Trigonal Pb5STe4 from first principles

This crystal was built from Hg5STe4 (R3m; itself made from Zn5SSe4 by substitution) by replacing Hg by Pb.

PBE: plane-wave DFT (VASP), gave the structure
MACE-MPA-0: machine-learned potential, relaxed for itself

Computing times, on virtual CPUs of a shared server
Method | k-points | One run
PBE (VASP) | 8×8×8 | 2.9 min on 8 CPUs
SCAN (VASP) | 8×8×8 | 28 min on 8 CPUs
MACE-MPA-0 | n/a | under 1 s on 1 CPU
One run is the wall time to compute the 10-atom cell from scratch, at fixed geometry with those k-points, plus any analysis of its bands, orbitals and charges, which differs between methods.

The cell's proportions changed by 39% as it relaxed. A machine-learned potential finds that this structure, once disturbed, distorts and gains at least 145 meV per atom. Spin-orbit coupling is left out of the properties listed below, though the crystal holds Pb and Te. The formation energy's elemental references include the S8 molecule.

Property | Method and value
Band gap (eV) | PBE gives 0.57
Formation energy (eV/atom) | PBE gives −0.277, MACE-MPA-0 gives −0.280
Volume per atom (Å³) | PBE gives 44.24, MACE-MPA-0 gives 44.19
Harmonic-mean electron mass (m_e) | PBE gives 0.417
Harmonic-mean hole mass (m_e) | PBE gives 0.77

In PBE the gap is indirect; the valence edge is mainly Te p; the conduction edge is mainly Pb p. Local-orbital PBEsol in the program SIESTA disagrees on the band gap, giving 0.30 eV.

At 0 K, MACE-MPA-0 finds a vibration that is very soft or unstable.

Trigonal, R3m (No. 160, hexagonal axes), with a = 4.486 Å, c = 76.156 Å
S 3a (0, 0, 0.0501)
Te 3a (0, 0, 0.4445), 3a (0, 0, 0.8467), 3a (0, 0, 0.2489), 3a (0, 0, 0.6511)
Pb 3a (0, 0, 0.0061), 3a (0, 0, 0.3981), 3a (0, 0, 0.7993), 3a (0, 0, 0.2015), 3a (0, 0, 0.6038)